Relaxed structures: CsRbAgSbCl6

In CsRbAgSbCl6, every Sb atom was replaced by As, Au or Bi. Each began in the structure of CsRbAgSbCl6, and the atoms and the lattice relaxed within its symmetry.

CsRbAgSbCl6 (F-43m), relaxed in TPSS (VASP):
{"group": "F-43m", "cell": {"a": 10.776}, "sites": [["Ag", "4b", 0, 0, 0.5], ["Cl", "24f", 0, 0, 0.2474], ["Cs", "4d", 0.25, 0.25, 0.75], ["Rb", "4c", 0.25, 0.25, 0.25], ["Sb", "4a", 0, 0, 0]]}

CsRbAgAsCl6 (F-43m), relaxed in PBEsol (VASP):
{"group": "F-43m", "cell": {"a": 10.25}, "sites": [["Ag", "4b", 0, 0, 0.5], ["As", "4a", 0, 0, 0], ["Cl", "24f", 0, 0, 0.2431], ["Cs", "4c", 0.25, 0.25, 0.25], ["Rb", "4d", 0.25, 0.25, 0.75]]}

CsRbAgAsCl6 (F-43m), relaxed in TPSS (VASP):
{"group": "F-43m", "cell": {"a": 10.484}, "sites": [["Ag", "4b", 0, 0, 0.5], ["As", "4a", 0, 0, 0], ["Cl", "24f", 0, 0, 0.241], ["Cs", "4d", 0.25, 0.25, 0.75], ["Rb", "4c", 0.25, 0.25, 0.25]]}

CsRbAgAuCl6 (F-43m), unstable to distortion according to a learned potential, relaxed in PBEsol (VASP):
{"group": "F-43m", "cell": {"a": 10.118}, "sites": [["Ag", "4b", 0, 0, 0.5], ["Au", "4a", 0, 0, 0], ["Cl", "24f", 0, 0, 0.2479], ["Cs", "4d", 0.25, 0.25, 0.75], ["Rb", "4c", 0.25, 0.25, 0.25]]}

CsRbAgAuCl6 (F-43m), unstable to distortion according to a learned potential, relaxed in TPSS (VASP):
{"group": "F-43m", "cell": {"a": 10.335}, "sites": [["Ag", "4b", 0, 0, 0.5], ["Au", "4a", 0, 0, 0], ["Cl", "24f", 0, 0, 0.2473], ["Cs", "4d", 0.25, 0.25, 0.75], ["Rb", "4c", 0.25, 0.25, 0.25]]}

CsRbAgBiCl6 (F-43m), unstable to distortion according to a learned potential, relaxed in PBEsol (VASP):
{"group": "F-43m", "cell": {"a": 10.647}, "sites": [["Ag", "4b", 0, 0, 0.5], ["Bi", "4a", 0, 0, 0], ["Cl", "24f", 0, 0, 0.2528], ["Cs", "4c", 0.25, 0.25, 0.25], ["Rb", "4d", 0.25, 0.25, 0.75]]}

CsRbAgBiCl6 (F-43m), unstable to distortion according to a learned potential, relaxed in TPSS (VASP):
{"group": "F-43m", "cell": {"a": 10.889}, "sites": [["Ag", "4b", 0, 0, 0.5], ["Bi", "4a", 0, 0, 0], ["Cl", "24f", 0, 0, 0.25], ["Cs", "4c", 0.25, 0.25, 0.25], ["Rb", "4d", 0.25, 0.25, 0.75]]}

CsRbAgAsCl6 (F-43m), held on the lattice of CsRbAgSbCl6, relaxed in r2SCAN (VASP):
{"group": "F-43m", "cell": {"a": 10.648}, "sites": [["Ag", "4b", 0, 0, 0.5], ["As", "4a", 0, 0, 0], ["Cl", "24f", 0, 0, 0.2384], ["Cs", "4d", 0.25, 0.25, 0.75], ["Rb", "4c", 0.25, 0.25, 0.25]]}

CsRbAgAsCl6 (F-43m), held on the lattice of CsRbAgSbCl6, relaxed in PBEsol (VASP):
{"group": "F-43m", "cell": {"a": 10.537}, "sites": [["Ag", "4b", 0, 0, 0.5], ["As", "4a", 0, 0, 0], ["Cl", "24f", 0, 0, 0.2402], ["Cs", "4c", 0.25, 0.25, 0.25], ["Rb", "4d", 0.25, 0.25, 0.75]]}

CsRbAgAsCl6 (F-43m), held on the lattice of CsRbAgSbCl6, relaxed in TPSS (VASP):
{"group": "F-43m", "cell": {"a": 10.777}, "sites": [["Ag", "4b", 0, 0, 0.5], ["As", "4a", 0, 0, 0], ["Cl", "24f", 0, 0, 0.2374], ["Cs", "4d", 0.25, 0.25, 0.75], ["Rb", "4c", 0.25, 0.25, 0.25]]}
